Relaxed structures: HfSnS2Se2

In HfSnS2Se2, every Hf atom was replaced by Ge, Zr or Mo. Each began in the structure of HfSnS2Se2, and the atoms and the lattice relaxed within its symmetry.

HfSnS2Se2 (Pm), relaxed in r2SCAN+rVV10 (our DFT code):
{"group": "Pm", "cell": {"a": 6.098, "b": 3.706, "c": 6.524, "beta": 91.16}, "sites": [["Hf", "1a", 0.9672, 0, 0.0028], ["S", "1a", 0.7615, 0, 0.3385], ["S", "1b", 0.7552, 0.5, 0.8304], ["Se", "1a", 0.2529, 0, 0.6811], ["Se", "1b", 0.2506, 0.5, 0.1545], ["Sn", "1b", 0.0126, 0.5, 0.4927]]}

HfSnS2Se2 (Pm), relaxed in rVV10 (our DFT code):
{"group": "Pm", "cell": {"a": 6.057, "b": 3.751, "c": 6.697, "beta": 91.47}, "sites": [["Hf", "1a", 0.9551, 0, 0.0019], ["S", "1a", 0.7586, 0, 0.3363], ["S", "1b", 0.7459, 0.5, 0.8359], ["Se", "1a", 0.2579, 0, 0.6919], ["Se", "1b", 0.2577, 0.5, 0.1493], ["Sn", "1b", 0.0249, 0.5, 0.4847]]}

HfSnS2Se2 (Pm), relaxed in BEEF-vdW (VASP):
{"group": "Pm", "cell": {"a": 6.568, "b": 3.739, "c": 6.658, "beta": 90.95}, "sites": [["Hf", "1a", 0.9587, 0, 0.002], ["S", "1a", 0.7797, 0, 0.3395], ["S", "1b", 0.7673, 0.5, 0.8381], ["Se", "1a", 0.2365, 0, 0.6885], ["Se", "1b", 0.2354, 0.5, 0.1472], ["Sn", "1b", 0.0224, 0.5, 0.4846]]}

HfSnS2Se2 (Pm), relaxed in rev-vdW-DF2 (CP2K):
{"group": "Pm", "cell": {"a": 5.993, "b": 3.721, "c": 6.628, "beta": 91.34}, "sites": [["Hf", "1a", 0.9591, 0, 0.0017], ["S", "1a", 0.7541, 0, 0.3323], ["S", "1b", 0.7457, 0.5, 0.8389], ["Se", "1a", 0.2607, 0, 0.6924], ["Se", "1b", 0.2589, 0.5, 0.1482], ["Sn", "1b", 0.0216, 0.5, 0.4864]]}

GeSnS2Se2 (Pm), relaxed in r2SCAN+rVV10 (our DFT code):
{"group": "Pm", "cell": {"a": 6.057, "b": 3.626, "c": 6.297, "beta": 90.14}, "sites": [["Ge", "1a", 0.9964, 0, 0.9995], ["S", "1a", 0.7549, 0, 0.683], ["S", "1b", 0.7646, 0.5, 0.1516], ["Se", "1a", 0.2508, 0, 0.322], ["Se", "1b", 0.245, 0.5, 0.8439], ["Sn", "1b", 0.9883, 0.5, 0.5]]}

GeSnS2Se2 (Pm), relaxed in rVV10 (our DFT code):
{"group": "Pm", "cell": {"a": 5.918, "b": 3.718, "c": 6.456, "beta": 90.04}, "sites": [["Ge", "1a", 0.9966, 0, 0.9999], ["S", "1a", 0.7433, 0, 0.6815], ["S", "1b", 0.7537, 0.5, 0.1531], ["Se", "1a", 0.2631, 0, 0.3227], ["Se", "1b", 0.256, 0.5, 0.843], ["Sn", "1b", 0.9873, 0.5, 0.4998]]}

GeSnS2Se2 (Pm), relaxed in BEEF-vdW (VASP):
{"group": "Pm", "cell": {"a": 6.403, "b": 3.689, "c": 6.527, "beta": 90.22}, "sites": [["Ge", "1a", 0.9995, 0, 0.9963], ["S", "1a", 0.6828, 0, 0.7704], ["S", "1b", 0.1513, 0.5, 0.7785], ["Se", "1a", 0.3222, 0, 0.2355], ["Se", "1b", 0.8442, 0.5, 0.2311], ["Sn", "1b", 0.4999, 0.5, 0.9883]]}

ZrSnS2Se2 (Pm), relaxed in r2SCAN+rVV10 (our DFT code):
{"group": "Pm", "cell": {"a": 6.085, "b": 3.726, "c": 6.569, "beta": 91.2}, "sites": [["S", "1a", 0.7624, 0, 0.344], ["S", "1b", 0.7534, 0.5, 0.826], ["Se", "1a", 0.2544, 0, 0.6811], ["Se", "1b", 0.2514, 0.5, 0.1536], ["Sn", "1b", 0.0179, 0.5, 0.4914], ["Zr", "1a", 0.9605, 0, 0.004]]}

ZrSnS2Se2 (Pm), relaxed in rVV10 (our DFT code):
{"group": "Pm", "cell": {"a": 6.049, "b": 3.767, "c": 6.739, "beta": 91.75}, "sites": [["S", "1a", 0.7605, 0, 0.3408], ["S", "1b", 0.7424, 0.5, 0.8336], ["Se", "1a", 0.2581, 0, 0.693], ["Se", "1b", 0.2591, 0.5, 0.1485], ["Sn", "1b", 0.0313, 0.5, 0.4818], ["Zr", "1a", 0.9485, 0, 0.0022]]}

ZrSnS2Se2 (Pm), relaxed in BEEF-vdW (VASP):
{"group": "Pm", "cell": {"a": 6.568, "b": 3.754, "c": 6.791, "beta": 92.31}, "sites": [["S", "1a", 0.7871, 0, 0.3436], ["S", "1b", 0.755, 0.5, 0.8474], ["Se", "1a", 0.2306, 0, 0.6932], ["Se", "1b", 0.2401, 0.5, 0.1451], ["Sn", "1b", 0.039, 0.5, 0.47], ["Zr", "1a", 0.9481, 0, 0.0008]]}

MoSnS2Se2 (Pm), unstable to distortion according to a learned potential, relaxed in BEEF-vdW (VASP):
{"group": "Pm", "cell": {"a": 6.27, "b": 3.585, "c": 6.797, "beta": 92.53}, "sites": [["Mo", "1a", 0.9506, 0, 0.9878], ["S", "1a", 0.772, 0, 0.6918], ["S", "1b", 0.775, 0.5, 0.1578], ["Se", "1a", 0.2485, 0, 0.2972], ["Se", "1b", 0.2255, 0.5, 0.8662], ["Sn", "1b", 0.0285, 0.5, 0.4992]]}

MoSnS2Se2 (Pm), unstable to distortion according to a learned potential, relaxed in rev-vdW-DF2 (CP2K):
{"group": "Pm", "cell": {"a": 5.713, "b": 3.562, "c": 6.828, "beta": 92.67}, "sites": [["Mo", "1a", 0.9547, 0, 0.9889], ["S", "1a", 0.7412, 0, 0.7022], ["S", "1b", 0.7536, 0.5, 0.1509], ["Se", "1a", 0.2733, 0, 0.2964], ["Se", "1b", 0.2514, 0.5, 0.8624], ["Sn", "1b", 0.0258, 0.5, 0.4991]]}

GeSnS2Se2 (Pm), held on the lattice of HfSnS2Se2, relaxed in r2SCAN+rVV10 (our DFT code):
{"group": "Pm", "cell": {"a": 6.096, "b": 3.708, "c": 6.524, "beta": 91.19}, "sites": [["Ge", "1a", 0.9963, 0, 0.9998], ["S", "1a", 0.7616, 0, 0.3143], ["S", "1b", 0.7697, 0.5, 0.8442], ["Se", "1a", 0.244, 0, 0.6827], ["Se", "1b", 0.2395, 0.5, 0.1596], ["Sn", "1b", 0.9889, 0.5, 0.4994]]}

GeSnS2Se2 (Pm), held on the lattice of HfSnS2Se2, relaxed in rVV10 (our DFT code):
{"group": "Pm", "cell": {"a": 6.073, "b": 3.74, "c": 6.7, "beta": 91.13}, "sites": [["Ge", "1a", 0.9981, 0, 0.9966], ["S", "1a", 0.7516, 0, 0.319], ["S", "1b", 0.7623, 0.5, 0.845], ["Se", "1a", 0.2535, 0, 0.6808], ["Se", "1b", 0.2477, 0.5, 0.16], ["Sn", "1b", 0.9868, 0.5, 0.4985]]}

GeSnS2Se2 (Pm), held on the lattice of HfSnS2Se2, relaxed in BEEF-vdW (VASP):
{"group": "Pm", "cell": {"a": 6.575, "b": 3.726, "c": 6.665, "beta": 90.67}, "sites": [["Ge", "1a", 0.9964, 0, 0.9981], ["S", "1a", 0.7753, 0, 0.3183], ["S", "1b", 0.7834, 0.5, 0.8471], ["Se", "1a", 0.23, 0, 0.6805], ["Se", "1b", 0.2259, 0.5, 0.1574], ["Sn", "1b", 0.9889, 0.5, 0.4985]]}
